Relaxed structures: Cs2ThI6

The outermost plane of I on both faces of a (111) film of Cs2ThI6 was replaced by Cl or Br. The film has 18 atoms in its cell. They relaxed, at the in-plane lattice that an earlier step gave it.

A (111) film of Cs2ThI6, about 14 Å thick (on the ordered crystal's own axes), relaxed in PBEsol (VASP):
18
Lattice="8.4089 0 0 -4.2044 7.2823 0 0 0 23.3759" pbc="T T F"
I -2.027 3.684 6.506
I 2.027 3.684 6.506
I 0 7.196 6.506
Cs 0 0 6.946
Th 4.204 2.427 8.193
Cs 0 4.855 9.943
I 2.082 1.202 10.02
I 6.327 1.202 10.02
I 4.204 4.878 10.02
I 0 2.404 13.355
Cs 4.204 2.427 13.433
I -2.122 6.08 13.355
I 2.122 6.08 13.355
Th 0 4.855 15.183
Cs 0 0 16.43
I 4.204 0.087 16.87
I 2.177 3.598 16.87
I 6.232 3.598 16.87

A (111) film of Cs2ThI6, about 14 Å thick (on the ordered crystal's own axes), relaxed in r2SCAN (VASP):
18
Lattice="8.4089 0 0 -4.2044 7.2823 0 0 0 23.3759" pbc="T T F"
I -2.037 3.679 6.327
I 2.037 3.679 6.327
I 0 7.207 6.327
Cs 0 0 6.709
Th 4.204 2.427 8.069
I 2.076 1.199 9.926
I 6.333 1.199 9.926
Cs 0 4.855 9.924
I 4.204 4.885 9.926
I 0 2.397 13.45
I -2.128 6.084 13.45
I 2.128 6.084 13.45
Cs 4.204 2.427 13.452
Th 0 4.855 15.307
Cs 0 0 16.667
I 4.204 0.076 17.049
I 2.168 3.603 17.049
I 6.241 3.603 17.049

A (111) film of Cs2ThI6, about 14 Å thick (on the ordered crystal's own axes), with Cl for the outermost I, relaxed in PBEsol (VASP):
18
Lattice="8.4089 0 0 -4.2044 7.2823 0 0 0 23.3652" pbc="T T F"
Cl 4.204 0.161 6.768
Cl 2.242 3.56 6.768
Cl 6.167 3.56 6.768
Cs 0 0 7.077
Th 4.204 2.427 8.111
I 2.094 1.209 10.013
I 6.315 1.209 10.013
Cs 0 4.855 10.045
I 4.204 4.865 10.013
Cs 4.204 2.427 13.32
I 0 2.418 13.352
I -2.111 6.074 13.352
I 2.111 6.074 13.352
Th 0 4.855 15.254
Cs 0 0 16.288
Cl -1.962 3.722 16.597
Cl 1.962 3.722 16.597
Cl 0 7.121 16.597

A (111) film of Cs2ThI6, about 14 Å thick (on the ordered crystal's own axes), with Cl for the outermost I, relaxed in r2SCAN (VASP):
18
Lattice="8.4089 0 0 -4.2044 7.2823 0 0 0 23.3652" pbc="T T F"
Cl 4.204 0.153 6.627
Cl 2.234 3.565 6.627
Cl 6.174 3.565 6.627
Cs 0 0 6.849
Th 4.204 2.427 8.004
I 2.085 1.204 9.92
I 6.324 1.204 9.92
Cs 0 4.855 9.948
I 4.204 4.875 9.92
I 0 2.407 13.445
Cs 4.204 2.427 13.418
I -2.12 6.079 13.445
I 2.12 6.079 13.445
Th 0 4.855 15.361
Cs 0 0 16.516
Cl -1.97 3.718 16.739
Cl 1.97 3.718 16.739
Cl 0 7.13 16.739

A (111) film of Cs2ThI6, about 14 Å thick (on the ordered crystal's own axes), with Br for the outermost I, relaxed in PBEsol (VASP):
18
Lattice="8.4089 0 0 -4.2044 7.2823 0 0 0 23.3652" pbc="T T F"
Br 4.204 0.029 6.702
Br 2.128 3.626 6.702
Br 6.281 3.626 6.702
Cs 0 0 7.04
Th 4.204 2.427 8.154
Cs 0 4.855 9.919
I 2.094 1.209 10.024
I 6.315 1.209 10.024
I 4.204 4.865 10.024
I 0 2.418 13.342
I -2.111 6.073 13.342
I 2.111 6.073 13.342
Cs 4.204 2.427 13.446
Th 0 4.855 15.211
Cs 0 0 16.326
Br -2.077 3.656 16.663
Br 2.077 3.656 16.663
Br 0 7.253 16.663

A (111) film of Cs2ThI6, about 14 Å thick (on the ordered crystal's own axes), with Br for the outermost I, relaxed in r2SCAN (VASP):
18
Lattice="8.4089 0 0 -4.2044 7.2823 0 0 0 23.3652" pbc="T T F"
Br 4.204 0.024 6.548
Br 2.123 3.629 6.548
Br 6.286 3.629 6.548
Cs 0 0 6.805
Th 4.204 2.427 8.037
I 2.086 1.204 9.929
I 6.323 1.204 9.929
Cs 0 4.855 9.887
I 4.204 4.874 9.929
I 0 2.409 13.437
I -2.118 6.078 13.437
I 2.118 6.078 13.437
Cs 4.204 2.427 13.478
Th 0 4.855 15.328
Cs 0 0 16.56
Br -2.081 3.653 16.818
Br 2.081 3.653 16.818
Br 0 7.258 16.818
